Relaxed structures: MoW2N3

In MoW2N3, one W atom in 12 (site 1 of 2) was replaced by V or Sn. All runs used one cell of 36 atoms, in which the atoms and the lattice relaxed.

MoW2N3 (P31c), relaxed in r2SCAN (VASP):
{"group": "P31c", "cell": {"a": 4.963, "c": 5.742}, "sites": [["Mo", "2b", "1/3", "2/3", 0.7504], ["N", "6c", 0.0001, 0.3304, 0.4999], ["W", "2a", 0, 0, 0.2497], ["W", "2b", "1/3", "2/3", 0.2502]]}

MoW2N3 (P31c), relaxed in PBEsol (VASP):
{"group": "P31c", "cell": {"a": 4.937, "c": 5.709}, "sites": [["Mo", "2b", "1/3", "2/3", 0.7503], ["N", "6c", 0.0001, 0.3308, 0.4999], ["W", "2a", 0, 0, 0.2498], ["W", "2b", "1/3", "2/3", 0.2501]]}

V substituting for W (site 1 of 2) in MoW2N3 (P31c), 1 in 12, relaxed in r2SCAN (VASP):
{"group": "R3", "cell": {"a": 8.579, "c": 17.149}, "sites": [["Mo", "3a", 0, 0, 0.2502], ["Mo", "3a", 0, 0, 0.5864], ["Mo", "3a", 0, 0, 0.9138], ["Mo", "9b", 0.0017, 0.3349, 0.4168], ["N", "9b", 0.2201, 0.7773, 0.8327], ["N", "9b", 0.2201, 0.7772, 0.6667], ["N", "9b", 0.2204, 0.7769, 0.9997], ["N", "9b", 0.2206, 0.7755, 0.4995], ["N", "9b", 0.2208, 0.7766, 0.1669], ["N", "9b", 0.2208, 0.7755, 0.3342], ["V", "3a", 0, 0, 0.7502], ["W", "3a", 0, 0, 0.0826], ["W", "3a", 0, 0, 0.4175], ["W", "9b", 0.0001, 0.6674, 0.5833], ["W", "9b", 0.0002, 0.3327, 0.5834], ["W", "9b", 0.0015, 0.6668, 0.4166]]}

V substituting for W (site 1 of 2) in MoW2N3 (P31c), 1 in 12, relaxed in PBEsol (VASP):
{"group": "R3", "cell": {"a": 8.532, "c": 17.053}, "sites": [["Mo", "3a", 0, 0, 0.2501], ["Mo", "3a", 0, 0, 0.5863], ["Mo", "3a", 0, 0, 0.914], ["Mo", "9b", 0.0017, 0.3348, 0.4168], ["N", "9b", 0.2203, 0.7774, 0.8327], ["N", "9b", 0.2204, 0.7774, 0.6666], ["N", "9b", 0.2206, 0.777, 0.9999], ["N", "9b", 0.2209, 0.7767, 0.167], ["N", "9b", 0.221, 0.112, 0.6676], ["N", "9b", 0.221, 0.1122, 0.8326], ["V", "3a", 0, 0, 0.7501], ["W", "3a", 0, 0, 0.0826], ["W", "3a", 0, 0, 0.4175], ["W", "9b", 0.0001, 0.3328, 0.5834], ["W", "9b", 0.0002, 0.6673, 0.5833], ["W", "9b", 0.0016, 0.6668, 0.4166]]}

Sn substituting for W (site 1 of 2) in MoW2N3 (P31c), 1 in 12, relaxed in r2SCAN (VASP):
{"group": "R3", "cell": {"a": 8.597, "c": 17.736}, "sites": [["Mo", "3a", 0, 0, 0.2507], ["Mo", "3a", 0, 0, 0.581], ["Mo", "3a", 0, 0, 0.923], ["Mo", "9b", 0.0049, 0.3346, 0.0722], ["N", "9b", 0.2065, 0.7668, 0.5163], ["N", "9b", 0.2096, 0.4364, 0.3198], ["N", "9b", 0.21, 0.7658, 0.6717], ["N", "9b", 0.2191, 0.4437, 0.8334], ["N", "9b", 0.2197, 0.11, 0.3295], ["N", "9b", 0.2214, 0.445, 0.1652], ["Sn", "3a", 0, 0, 0.7531], ["W", "3a", 0, 0, 0.0865], ["W", "3a", 0, 0, 0.4174], ["W", "9b", 0.0012, 0.6675, 0.0898], ["W", "9b", 0.0016, 0.3341, 0.2438], ["W", "9b", 0.0066, 0.6671, 0.9211]]}

Sn substituting for W (site 1 of 2) in MoW2N3 (P31c), 1 in 12, relaxed in PBEsol (VASP):
{"group": "R3", "cell": {"a": 8.562, "c": 17.535}, "sites": [["Mo", "3a", 0, 0, 0.2509], ["Mo", "3a", 0, 0, 0.5825], ["Mo", "3a", 0, 0, 0.9219], ["Mo", "9b", 0.0004, 0.3412, 0.7406], ["N", "9b", 0.2081, 0.7694, 0.5142], ["N", "9b", 0.211, 0.4352, 0.3227], ["N", "9b", 0.213, 0.7688, 0.6702], ["N", "9b", 0.2193, 0.4437, 0.8323], ["N", "9b", 0.22, 0.1111, 0.33], ["N", "9b", 0.2218, 0.1109, 0.4995], ["Sn", "3a", 0, 0, 0.7529], ["W", "3a", 0, 0, 0.086], ["W", "3a", 0, 0, 0.4181], ["W", "9b", 0, 0.6718, 0.2536], ["W", "9b", 0.0001, 0.3347, 0.9113], ["W", "9b", 0.0011, 0.667, 0.088]]}
